Relaxed structures: TlInSe

Biaxial strain was applied to TlInSe in the (001) plane. Positive strain is tensile. Indices refer to the conventional cell of the ordered crystal (C2/m). The atoms and the rest of the lattice relaxed, so that the only stress is the imposed one.

TlInSe (C2/m), relaxed in PBEsol (GPAW):
{"group": "C2/m", "cell": {"a": 12.931, "b": 4.17, "c": 7.538, "beta": 123.68}, "sites": [["In", "4i", 0.1024, 0.5, 0.9535], ["Se", "4i", 0.2469, 0, 0.2293], ["Tl", "4i", 0.0907, 0, 0.4108]]}

TlInSe (C2/m), relaxed in LDA (SIESTA):
{"group": "C2/m", "cell": {"a": 12.778, "b": 4.182, "c": 7.57, "beta": 124.41}, "sites": [["In", "4i", 0.1, 0.5, 0.9513], ["Se", "4i", 0.2485, 0, 0.2301], ["Tl", "4i", 0.0884, 0, 0.4088]]}

TlInSe (C2/m), +0.5% biaxial strain in the (001) plane, relaxed in r2SCAN (VASP):
{"group": "C2/m", "cell": {"a": 13.245, "b": 4.261, "c": 7.781, "beta": 123.39}, "sites": [["In", "4i", 0.1027, 0.5, 0.9535], ["Se", "4i", 0.2398, 0, 0.2156], ["Tl", "4i", 0.0969, 0, 0.4162]]}

TlInSe (C2/m), +0.5% biaxial strain in the (001) plane, relaxed in PBEsol (GPAW):
{"group": "C2/m", "cell": {"a": 12.997, "b": 4.191, "c": 7.495, "beta": 123.8}, "sites": [["In", "4i", 0.1019, 0.5, 0.9515], ["Se", "4i", 0.2458, 0, 0.2281], ["Tl", "4i", 0.0917, 0, 0.4124]]}

TlInSe (C2/m), +0.5% biaxial strain in the (001) plane, relaxed in LDA (SIESTA):
{"group": "C2/m", "cell": {"a": 12.861, "b": 4.205, "c": 7.504, "beta": 124.43}, "sites": [["In", "4i", 0.0993, 0.5, 0.9484], ["Se", "4i", 0.2468, 0, 0.2286], ["Tl", "4i", 0.0897, 0, 0.4111]]}

TlInSe (C2/m), +1% biaxial strain in the (001) plane, relaxed in r2SCAN (VASP):
{"group": "C2/m", "cell": {"a": 13.311, "b": 4.282, "c": 7.737, "beta": 123.51}, "sites": [["In", "4i", 0.1023, 0.5, 0.9518], ["Se", "4i", 0.2389, 0, 0.2148], ["Tl", "4i", 0.0978, 0, 0.4176]]}

TlInSe (C2/m), +1% biaxial strain in the (001) plane, relaxed in PBEsol (GPAW):
{"group": "C2/m", "cell": {"a": 13.062, "b": 4.212, "c": 7.453, "beta": 123.9}, "sites": [["In", "4i", 0.1014, 0.5, 0.9493], ["Se", "4i", 0.2446, 0, 0.2267], ["Tl", "4i", 0.0927, 0, 0.4141]]}

TlInSe (C2/m), +1% biaxial strain in the (001) plane, relaxed in LDA (SIESTA):
{"group": "C2/m", "cell": {"a": 12.924, "b": 4.226, "c": 7.462, "beta": 124.53}, "sites": [["In", "4i", 0.0988, 0.5, 0.9464], ["Se", "4i", 0.2456, 0, 0.2273], ["Tl", "4i", 0.0907, 0, 0.4126]]}

TlInSe (C2/m), +1.5% biaxial strain in the (001) plane, relaxed in r2SCAN (VASP):
{"group": "C2/m", "cell": {"a": 13.377, "b": 4.304, "c": 7.691, "beta": 123.59}, "sites": [["In", "4i", 0.102, 0.5, 0.9499], ["Se", "4i", 0.2378, 0, 0.2137], ["Tl", "4i", 0.0987, 0, 0.4194]]}

TlInSe (C2/m), +1.5% biaxial strain in the (001) plane, relaxed in PBEsol (GPAW):
{"group": "C2/m", "cell": {"a": 13.127, "b": 4.232, "c": 7.413, "beta": 124.03}, "sites": [["In", "4i", 0.1009, 0.5, 0.9472], ["Se", "4i", 0.2435, 0, 0.2253], ["Tl", "4i", 0.0937, 0, 0.4156]]}

TlInSe (C2/m), +1.5% biaxial strain in the (001) plane, relaxed in LDA (SIESTA):
{"group": "C2/m", "cell": {"a": 12.988, "b": 4.247, "c": 7.42, "beta": 124.62}, "sites": [["In", "4i", 0.0983, 0.5, 0.9444], ["Se", "4i", 0.2445, 0, 0.226], ["Tl", "4i", 0.0916, 0, 0.4142]]}

TlInSe (C2/m), +1.5% biaxial strain in the (001) plane, other dimensions held, relaxed in r2SCAN (VASP):
{"group": "C2/m", "cell": {"a": 13.377, "b": 4.304, "c": 7.867, "beta": 123.75}, "sites": [["In", "4i", 0.1036, 0.5, 0.9551], ["Se", "4i", 0.2393, 0, 0.2149], ["Tl", "4i", 0.0985, 0, 0.4161]]}

TlInSe (C2/m), +1.5% biaxial strain in the (001) plane, other dimensions held, relaxed in PBEsol (GPAW):
{"group": "C2/m", "cell": {"a": 13.126, "b": 4.232, "c": 7.573, "beta": 124.06}, "sites": [["In", "4i", 0.1022, 0.5, 0.9514], ["Se", "4i", 0.2443, 0, 0.2254], ["Tl", "4i", 0.0941, 0, 0.4144]]}

TlInSe (C2/m), +1.5% biaxial strain in the (001) plane, other dimensions held, relaxed in LDA (SIESTA):
{"group": "C2/m", "cell": {"a": 12.989, "b": 4.247, "c": 7.586, "beta": 124.74}, "sites": [["In", "4i", 0.0998, 0.5, 0.9487], ["Se", "4i", 0.2456, 0, 0.2265], ["Tl", "4i", 0.0917, 0, 0.4128]]}
